Relaxed structures: In2HfSiO7

In In2HfSiO7, every Si atom was replaced by Ge or W. Each began in the structure of In2HfSiO7, and the atoms and the lattice relaxed within its symmetry.

In2HfGeO7 (Cm), held on the lattice of In2HfSiO7, relaxed in PBEsol (VASP):
{"group": "Cm", "cell": {"a": 6.597, "b": 8.814, "c": 5.211, "beta": 100.97}, "sites": [["Ge", "2a", 0.2612, 0.5, 0.591], ["Hf", "2a", 0.2599, 0, 0.4112], ["In", "4b", 0.0028, 0.3046, 0.9986], ["O", "2a", 0.0661, 0.5, 0.3048], ["O", "2a", 0.4086, 0, 0.7758], ["O", "2a", 0.4819, 0.5, 0.4618], ["O", "4b", 0.2477, 0.187, 0.2057], ["O", "4b", 0.2607, 0.3314, 0.7734]]}
